Relaxed structures: Cd5S4Se

In Cd5S4Se, every Cd atom was replaced by Mg or Zn. Each began in the structure of Cd5S4Se, and the atoms and the lattice relaxed within its symmetry.

Cd5S4Se (R3m), relaxed in HSE06 (our DFT code):
{"group": "R3m", "cell": {"a": 4.196, "c": 51.457}, "sites": [["Cd", "3a", 0, 0, 0.1966], ["Cd", "3a", 0, 0, 0.3987], ["Cd", "3a", 0, 0, 0.5955], ["Cd", "3a", 0, 0, 0.7977], ["Cd", "3a", 0, 0, 0.9999], ["S", "3a", 0, 0, 0.0494], ["S", "3a", 0, 0, 0.2462], ["S", "3a", 0, 0, 0.4483], ["S", "3a", 0, 0, 0.8472], ["Se", "3a", 0, 0, 0.6472]]}

Cd5S4Se (R3m), relaxed in mBEEF (VASP):
{"group": "R3m", "cell": {"a": 4.214, "c": 51.657}, "sites": [["Cd", "3a", 0, 0, 0.0002], ["Cd", "3a", 0, 0, 0.2023], ["Cd", "3a", 0, 0, 0.4044], ["Cd", "3a", 0, 0, 0.6013], ["Cd", "3a", 0, 0, 0.8034], ["S", "3a", 0, 0, 0.1528], ["S", "3a", 0, 0, 0.5517], ["S", "3a", 0, 0, 0.7538], ["S", "3a", 0, 0, 0.9507], ["Se", "3a", 0, 0, 0.3528]]}

Cd5S4Se (R3m), relaxed in HSE03 (our DFT code):
{"group": "R3m", "cell": {"a": 4.2, "c": 51.498}, "sites": [["Cd", "3a", 0, 0, 0.0001], ["Cd", "3a", 0, 0, 0.2023], ["Cd", "3a", 0, 0, 0.4045], ["Cd", "3a", 0, 0, 0.6013], ["Cd", "3a", 0, 0, 0.8034], ["S", "3a", 0, 0, 0.1528], ["S", "3a", 0, 0, 0.5517], ["S", "3a", 0, 0, 0.7538], ["S", "3a", 0, 0, 0.9506], ["Se", "3a", 0, 0, 0.3528]]}

Cd5S4Se (R3m), relaxed in PBEsol+D3 (SIESTA):
{"group": "R3m", "cell": {"a": 4.127, "c": 50.643}, "sites": [["Cd", "3a", 0, 0, 0.2023], ["Cd", "3a", 0, 0, 0.4047], ["Cd", "3a", 0, 0, 0.6012], ["Cd", "3a", 0, 0, 0.8035], ["Cd", "3a", 0, 0, 0.9998], ["S", "3a", 0, 0, 0.1528], ["S", "3a", 0, 0, 0.5516], ["S", "3a", 0, 0, 0.7539], ["S", "3a", 0, 0, 0.9504], ["Se", "3a", 0, 0, 0.3531]]}

Mg5S4Se (R3m), relaxed in HSE06 (our DFT code):
{"group": "R3m", "cell": {"a": 4.043, "c": 49.581}, "sites": [["Mg", "3a", 0, 0, 0.0001], ["Mg", "3a", 0, 0, 0.1965], ["Mg", "3a", 0, 0, 0.3989], ["Mg", "3a", 0, 0, 0.5953], ["Mg", "3a", 0, 0, 0.7977], ["S", "3a", 0, 0, 0.0495], ["S", "3a", 0, 0, 0.246], ["S", "3a", 0, 0, 0.4483], ["S", "3a", 0, 0, 0.8472], ["Se", "3a", 0, 0, 0.6472]]}

Mg5S4Se (R3m), relaxed in HSE03 (our DFT code):
{"group": "R3m", "cell": {"a": 4.046, "c": 49.604}, "sites": [["Mg", "3a", 0, 0, 0.2023], ["Mg", "3a", 0, 0, 0.4047], ["Mg", "3a", 0, 0, 0.6011], ["Mg", "3a", 0, 0, 0.8035], ["Mg", "3a", 0, 0, 0.9999], ["S", "3a", 0, 0, 0.1528], ["S", "3a", 0, 0, 0.5517], ["S", "3a", 0, 0, 0.754], ["S", "3a", 0, 0, 0.9504], ["Se", "3a", 0, 0, 0.3528]]}

Mg5S4Se (R3m), relaxed in PBEsol+D3 (SIESTA):
{"group": "R3m", "cell": {"a": 4.033, "c": 49.406}, "sites": [["Mg", "3a", 0, 0, 0.0001], ["Mg", "3a", 0, 0, 0.1965], ["Mg", "3a", 0, 0, 0.3988], ["Mg", "3a", 0, 0, 0.5953], ["Mg", "3a", 0, 0, 0.7977], ["S", "3a", 0, 0, 0.0496], ["S", "3a", 0, 0, 0.246], ["S", "3a", 0, 0, 0.4484], ["S", "3a", 0, 0, 0.8472], ["Se", "3a", 0, 0, 0.6471]]}

Zn5S4Se (R3m), relaxed in HSE06 (our DFT code):
{"group": "R3m", "cell": {"a": 3.875, "c": 47.484}, "sites": [["S", "3a", 0, 0, 0.1528], ["S", "3a", 0, 0, 0.5517], ["S", "3a", 0, 0, 0.7539], ["S", "3a", 0, 0, 0.9506], ["Se", "3a", 0, 0, 0.3527], ["Zn", "3a", 0, 0, 0.2023], ["Zn", "3a", 0, 0, 0.4046], ["Zn", "3a", 0, 0, 0.6013], ["Zn", "3a", 0, 0, 0.8034], ["Zn", "3a", 0, 0, 0.9999]]}

Zn5S4Se (R3m), relaxed in HSE03 (our DFT code):
{"group": "R3m", "cell": {"a": 3.878, "c": 47.518}, "sites": [["S", "3a", 0, 0, 0.0494], ["S", "3a", 0, 0, 0.2461], ["S", "3a", 0, 0, 0.4483], ["S", "3a", 0, 0, 0.8472], ["Se", "3a", 0, 0, 0.6473], ["Zn", "3a", 0, 0, 0.0001], ["Zn", "3a", 0, 0, 0.1966], ["Zn", "3a", 0, 0, 0.3988], ["Zn", "3a", 0, 0, 0.5954], ["Zn", "3a", 0, 0, 0.7977]]}

Zn5S4Se (R3m), relaxed in PBEsol+D3 (SIESTA):
{"group": "R3m", "cell": {"a": 3.817, "c": 46.833}, "sites": [["S", "3a", 0, 0, 0.0497], ["S", "3a", 0, 0, 0.2458], ["S", "3a", 0, 0, 0.4484], ["S", "3a", 0, 0, 0.8471], ["Se", "3a", 0, 0, 0.6471], ["Zn", "3a", 0, 0, 0.0005], ["Zn", "3a", 0, 0, 0.1964], ["Zn", "3a", 0, 0, 0.399], ["Zn", "3a", 0, 0, 0.595], ["Zn", "3a", 0, 0, 0.7977]]}
